Relaxed structures: W4GaS8

In W4GaS8, every S atom was replaced by Se or Te. Each began in the structure of W4GaS8, and the atoms and the lattice relaxed within its symmetry.

W4GaSe8 (F-43m), relaxed in PBE (GPAW):
{"group": "F-43m", "cell": {"a": 10.275}, "sites": [["Ga", "4a", 0, 0, 0], ["Se", "16e", 0.1368, 0.1368, 0.6368], ["Se", "16e", 0.1379, 0.1379, 0.1379], ["W", "16e", 0.0996, 0.0996, 0.4004]]}

W4GaSe8 (F-43m), held on the lattice of W4GaS8, relaxed in PBE (GPAW):
{"group": "F-43m", "cell": {"a": 9.81}, "sites": [["Ga", "4a", 0, 0, 0], ["Se", "16e", 0.1372, 0.1372, 0.8628], ["Se", "16e", 0.142, 0.142, 0.358], ["W", "16e", 0.1014, 0.1014, 0.6014]]}
